Tetragonal BaFe9Ge2 from first principles

The starting structure is that of EuNi9Si2 (I41/amd), with Ni replaced by Fe, Si replaced by Ge, and Eu replaced by Ba.

VASP relaxed the atoms and the lattice in PBE, with PBE PAW potentials (Fe_pv, Ge_d, Ba_sv_GW), a 520 eV cutoff, Gaussian smearing of 0.1 eV and 5×5×5 k-points along the computed cell's own vectors. The spins are collinear and spin–orbit coupling is left out, so no moment has an orbital part. An atom's moment is the part within a sphere round it, so the atoms' moments needn't add up to the cell's. In a test, such moments on V to Ni lay typically 0.2 to 0.4 μB from measured ordered moments.

Computing times, on virtual CPUs of a shared Intel Xeon server
Method | k-points | Work | Runs | Total CPU time
PBE (VASP) | 5×5×5 | 1 cell of 24 atoms, relaxed | 2 | 3.2 h
A total includes any relaxation, mostly from another method's geometry, and further runs for band edges, spin states, other properties or references, whose cells and meshes can differ.

The PBE formation energy is against the pure elements, each relaxed by the same method, and has no fitted corrections. In a test on known compounds, such values lay typically 0.05 eV per atom from measured enthalpies, and over 0.18 in one case of ten.

The crystal is tetragonal (I41/amd). Its 24-atom cell in POSCAR format:
BaFe9Ge2
1.0
-5.1796 5.1796 3.2091
5.1796 -5.1796 3.2091
5.1796 5.1796 -3.2091
Fe Ge Ba
18 4 2
Direct
0 0 0
0.75 0.25 0.5
0.4323 0.2677 0.5775
0.4323 0.8548 0.1647
0.0177 0.6823 0.0775
0.0177 0.9402 0.3353
0.6902 0.2677 0.8353
0.6902 0.8548 0.4225
0.6048 0.6823 0.6647
0.6048 0.9402 0.9225
0.3177 0.9823 0.9225
0.3177 0.3952 0.3353
0.7323 0.5677 0.4225
0.7323 0.3098 0.1647
0.0598 0.9823 0.6647
0.0598 0.3952 0.0775
0.1452 0.5677 0.8353
0.1452 0.3098 0.5775
0.375 0.125 0.25
0.875 0.625 0.75
0.875 0.125 0.25
0.875 0.125 0.75
0.25 0.75 0.5
0.5 0.5 0

Spin moments in μB, in the same order of atoms:
PBE: 2.37 2.37 2.27 2.27 2.27 2.27 2.27 2.27 2.27 2.27 2.27 2.27 2.27 2.27 2.27 2.27 2.27 2.27 −0.15 −0.15 −0.15 −0.15 −0.05 −0.05

Property | Method and value
Net spin moment of the 24-atom cell | PBE gives 39.41 μB
Formation energy | PBE gives 0.095 eV/atom
Volume | PBE gives 14.35 Å³ per atom

In PBE the state given has parallel spins, and no gap or one of under 0.1 eV. Its spins started with sizes of 3 μB on Fe. The crystal was relaxed from a start with parallel spins. No other order was tried, so the true one is left open. The relaxation kept the symmetry of the atoms and their starting spins. Any distortions of under 0.02 Å were then averaged out.

As the formation energy is positive, the crystal is unstable against its elements in this method.